SbAl2PAs2 (Imm2)

SbAl2PAs2 was derived from InAl2PAs2 (Imm2; itself made from AlAs by substitution) by replacing In by Sb.

The geometry is from PBE (VASP, 450 eV cutoff) under symmetry constraints. Values from the machine-learned potential PET-MAD-S 1.6 follow a separate relaxation.

Computing times, on virtual CPUs of a shared server
Method | k-points | One run
PBE (VASP) | 9×9×9 | 3.4 min on 1 CPU
SCAN (VASP) | 9×9×9 | 5.6 min on 2 CPUs
PET-MAD-S 1.6 | n/a | under 1 s on 1 CPU
One run is the wall time to compute the 6-atom cell from scratch, at fixed geometry with those k-points, plus any analysis of its bands, orbitals and charges, which differs between methods.

A machine-learned potential finds that this structure, once disturbed, distorts and gains at least 34 meV per atom. The density of states is a broadened average over interpolated bands, and can be 20% or more from the value at the Fermi level itself. The orbitals' densities at the program's own Fermi level add up to more than the PBE density of states. Two such values in three are over 10% too low, and some by half. The formation energy's elemental references include orthorhombic P.

Method | Formation energy (eV/atom) | Volume per atom (Å³) | Density of states at E_F (states/eV per atom)
PBE | −0.148 | 25.94 | 0.15
PET-MAD-S 1.6 | −0.170 | 25.39 | n/a

It has no band gap in PBE.

At 0 K, PET-MAD-S 1.6 finds it unstable against strain.

{"space_group": "Imm2 (No. 44)", "abc_angstrom": [4.08, 12.719, 6], "angles": [90, 90, 90], "sites": [["Al", "4d", 0, 0.1677, 0.9916], ["P", "2a", 0, 0, 0.8073], ["As", "4d", 0, 0.3158, 0.7236], ["Sb", "2b", 0, 0.5, 0.0122]]}